Crystal record: CsK3Cl4 (C2/m)

The starting structure is that of KCl (Fm-3m), with 1/4 of the K replaced by Cs in one ordered arrangement.

VASP relaxed the cell in PBE, with PBE PAW potentials (Cl, K_sv, Cs_sv), a 520 eV cutoff, Gaussian smearing of 0.02 eV. That geometry also served for the hybrid HSE06@PBE (GPAW) and r2SCAN (VASP). A copy was also relaxed with the machine-learned potential PET-OMat-S.

Computing times, on virtual CPUs of a shared server
Method | k-points | One run
PBE (VASP) | 6×6×4 | not given
r2SCAN (VASP) | 6×6×4 | not given
HSE06@PBE (GPAW) | 4×4×2 | 6.5 min on 4 CPUs
PET-OMat-S | n/a | under 1 s on 1 CPU
One run is the wall time to compute the 8-atom cell from scratch, at fixed geometry with those k-points, plus any analysis of its bands, orbitals and charges, which differs between methods.

The crystal is monoclinic (C2/m). Its primitive cell in POSCAR format:
CsK3Cl4
1.0
7.6981 -2.3145 -0.0053
7.6981 2.3145 -0.0053
-1.4051 0 7.9479
Cl K Cs
4 3 1
Direct
0.1266 0.1266 0.3912
0.6365 0.6365 0.863
0.3635 0.3635 0.137
0.8734 0.8734 0.6088
0.5 0.5 0.5
0.253 0.253 0.7462
0.747 0.747 0.2538
0 0 0

Cs has 6 Cl at 3.41 to 3.44 Å; K has 6 Cl at 3.17 to 3.31 Å.

At 0 K, local-orbital RPBE in the program SIESTA finds no imaginary vibration at the zone centre.

Property | Method and value
Band gap (eV) | PBE gives 4.92, HSE06@PBE gives 6.20, r2SCAN gives 5.53
Formation energy (eV/atom) | PBE gives −1.972, PET-OMat-S gives −2.093
Volume per atom (Å³) | PBE gives 35.40, PET-OMat-S gives 35.41
Bulk modulus (GPa) | PET-OMat-S gives 15
Harmonic-mean electron mass (m_e) | PBE gives 0.448
Shear modulus (GPa) | PET-OMat-S gives 8
Debye temperature from elasticity (K) | PET-OMat-S gives 185
Highest TO phonon at Γ (cm⁻¹) | PET-OMat-S gives 144

In PBE the gap is direct; the valence edge is mainly Cl p; the conduction edge is mainly Cl s and K s.